Trigonal In7N2P5 from first principles

In7N2P5 was built from Ga7N2P5 (R3m; itself made from GaP by substitution) by replacing Ga by In.

Our DFT code relaxed the cell in r2SCAN, with our DFT code's soft PAW datasets, plane waves to 500 eV, Gaussian smearing of 0.02 eV. A copy was also relaxed with PBEsol (our DFT code) and the machine-learned potential SevenNet-l3i5.

Computing times, on virtual CPUs of a shared AMD EPYC server
Method | k-points | One run
r2SCAN (our DFT code) | 8×8×8 | 2.8 min on 2 CPUs
r2SCAN (VASP) | 8×8×8 | not given
PBEsol (our DFT code) | 8×8×8 | 2.9 min on 1 CPU
OFR2 (VASP) | 8×8×8 | not given
r2SCAN+D4 (our DFT code) | 8×8×8 | 98 s on 2 CPUs
HISS (our DFT code) | 4×4×4 | 70 s on 4 CPUs
HSE06 (our DFT code) | 4×4×4 | 2.2 min on 4 CPUs
SevenNet-l3i5 | n/a | under 1 s on 1 CPU
One run is the wall time to compute the 14-atom cell from scratch, at fixed geometry with those k-points, plus any analysis of its bands, orbitals and charges, which differs between methods. Semilocal runs correct the energies, forces and stresses of HSE06 (our DFT code) for a coarse k-mesh, and a single run's time leaves them out.

The formation energy's elemental references include orthorhombic P. The hardness isn't simulated, but is estimated as 0.151 times the shear modulus, by Teter's empirical rule. In tests on known covalent crystals, that was typically within 20% of the measured hardness, and at times 50% off. It leaves out the hardening of real samples by alloying, dopants and other defects.

The crystal is trigonal, R3m (No. 160, hexagonal axes), with a = 3.998 Å, c = 68.758 Å. Its sites are N 3a (0, 0, 0.0316), 3a (0, 0, 0.3258); P 3a (0, 0, 0.7432), 3a (0, 0, 0.4607), 3a (0, 0, 0.1783), 3a (0, 0, 0.8959), 3a (0, 0, 0.6134); In 3a (0, 0, 0.0002), 3a (0, 0, 0.7061), 3a (0, 0, 0.4237), 3a (0, 0, 0.1413), 3a (0, 0, 0.8590), 3a (0, 0, 0.5766), 3a (0, 0, 0.2942).

Formation energy (eV/atom): r2SCAN gives −0.152, PBEsol gives −0.016, SevenNet-l3i5 gives −0.021
Volume per atom (Å³): r2SCAN gives 22.66, PBEsol gives 22.37, SevenNet-l3i5 gives 22.99
Bulk modulus (GPa): PBEsol gives 75, SevenNet-l3i5 gives 62
Vickers hardness estimate (GPa): PBEsol gives 4.7, SevenNet-l3i5 gives 4.5

It has no band gap in r2SCAN. It has none in HSE06 either.

At 0 K, r2SCAN finds no imaginary vibration at the zone centre.